Relaxed structures: AuCuSnBi

In AuCuSnBi, every Au atom was replaced by Ni, Pd or Ag. Each began in the structure of AuCuSnBi, and the atoms and the lattice relaxed within its symmetry.

PdCuSnBi (Pmm2), held on the lattice of AuCuSnBi, relaxed in PBE (VASP):
{"group": "Pmm2", "cell": {"a": 4.35, "b": 5.482, "c": 7.751}, "sites": [["Bi", "1a", 0, 0, 0.3252], ["Bi", "1c", 0.5, 0, 0.8359], ["Cu", "2g", 0, 0.2651, 0.9979], ["Pd", "2h", 0.5, 0.252, 0.5022], ["Sn", "1b", 0, 0.5, 0.6629], ["Sn", "1d", 0.5, 0.5, 0.1758]]}
